Relaxed structures: CoPd4

In CoPd4, the spins of the Co atoms were started parallel, alternating in sign from one plane of Co to the next, or absent. Indices refer to the conventional cell of the ordered crystal (I4/m). On the cubic axes of the simpler crystal in which Co and Pd aren't told apart, (001) is of the type {100}, (110) is of the type {210} and (101) is of the type {531}. The atoms, the lattice and the sizes of the moments relaxed in each state.

CoPd4 (I4/m), spins ferromagnetic, relaxed in PBEsol (VASP):
{"group": "I4/m", "cell": {"a": 6.039, "c": 3.806}, "sites": [["Co", "2a", 0, 0, 0], ["Pd", "8h", 0.1019, 0.7039, 0.5]]}

CoPd4 (I4/m), spins alternating (001) planes, relaxed in PBEsol (VASP):
{"group": "I4/m", "cell": {"a": 6.046, "c": 3.8}, "sites": [["Co", "2a", 0, 0, 0], ["Pd", "8h", 0.1013, 0.2965, 0.5]]}

CoPd4 (started in I4/m), spins alternating (110) planes, relaxed in PBEsol (VASP):
{"group": "C2/m", "cell": {"a": 8.53, "b": 3.811, "c": 6.03, "beta": 134.89}, "sites": [["Co", "2a", 0, 0, 0], ["Pd", "4i", 0.1008, 0.5, 0.3966], ["Pd", "4i", 0.2038, 0, 0.8057]]}

CoPd4 (started in I4/m), spins alternating (101) planes, relaxed in PBEsol (VASP):
{"group": "P-1", "cell": {"a": 3.809, "b": 4.671, "c": 4.672, "alpha": 80.46, "beta": 66.0, "gamma": 66.02}, "sites": [["Co", "1a", 0, 0, 0], ["Pd", "2i", 0.2031, 0.1948, 0.3977], ["Pd", "2i", 0.3978, 0.3981, 0.8051]]}

CoPd4 (I4/m), no spin, relaxed in PBEsol (VASP):
{"group": "I4/m", "cell": {"a": 6.019, "c": 3.781}, "sites": [["Co", "2a", 0, 0, 0], ["Pd", "8h", 0.1016, 0.7043, 0.5]]}
